Relaxed structures: BaSn2Te3

In BaSn2Te3, every Sn atom was replaced by Ge or Pb. Each began in the structure of BaSn2Te3, and the atoms and the lattice relaxed within its symmetry.

BaGe2Te3 (P-3m1), unstable to distortion according to a learned potential, relaxed in PBEsol (VASP):
{"group": "P-3m1", "cell": {"a": 4.374, "c": 22.221}, "sites": [["Ba", "2d", "1/3", "2/3", 0.6759], ["Ge", "1a", 0, 0, 0], ["Ge", "1b", 0, 0, 0.5], ["Ge", "2d", "1/3", "2/3", 0.1481], ["Te", "2c", 0, 0, 0.2213], ["Te", "2d", "1/3", "2/3", 0.4263], ["Te", "2d", "1/3", "2/3", 0.9262]]}

BaGe2Te3 (P-3m1), unstable to distortion according to a learned potential, relaxed in r2SCAN (VASP):
{"group": "P-3m1", "cell": {"a": 4.449, "c": 22.443}, "sites": [["Ba", "2d", "1/3", "2/3", 0.6759], ["Ge", "1a", 0, 0, 0], ["Ge", "1b", 0, 0, 0.5], ["Ge", "2d", "1/3", "2/3", 0.1481], ["Te", "2c", 0, 0, 0.2217], ["Te", "2d", "1/3", "2/3", 0.4261], ["Te", "2d", "1/3", "2/3", 0.9261]]}

BaGe2Te3 (P-3m1), held on the lattice of BaSn2Te3, relaxed in HSE06 (VASP):
{"group": "P-3m1", "cell": {"a": 4.647, "c": 23.049}, "sites": [["Ba", "2d", "1/3", "2/3", 0.6753], ["Ge", "1a", 0, 0, 0], ["Ge", "1b", 0, 0, 0.5], ["Ge", "2d", "1/3", "2/3", 0.1493], ["Te", "2c", 0, 0, 0.2229], ["Te", "2d", "1/3", "2/3", 0.4262], ["Te", "2d", "1/3", "2/3", 0.9254]]}

BaGe2Te3 (P-3m1), held on the lattice of BaSn2Te3, relaxed in PBEsol (VASP):
{"group": "P-3m1", "cell": {"a": 4.586, "c": 22.861}, "sites": [["Ba", "2d", "1/3", "2/3", 0.6755], ["Ge", "1a", 0, 0, 0], ["Ge", "1b", 0, 0, 0.5], ["Ge", "2d", "1/3", "2/3", 0.1489], ["Te", "2c", 0, 0, 0.2223], ["Te", "2d", "1/3", "2/3", 0.4263], ["Te", "2d", "1/3", "2/3", 0.9257]]}

BaGe2Te3 (P-3m1), held on the lattice of BaSn2Te3, relaxed in r2SCAN (VASP):
{"group": "P-3m1", "cell": {"a": 4.663, "c": 23.109}, "sites": [["Ba", "2d", "1/3", "2/3", 0.6753], ["Ge", "1a", 0, 0, 0], ["Ge", "1b", 0, 0, 0.5], ["Ge", "2d", "1/3", "2/3", 0.1493], ["Te", "2c", 0, 0, 0.2231], ["Te", "2d", "1/3", "2/3", 0.426], ["Te", "2d", "1/3", "2/3", 0.9254]]}
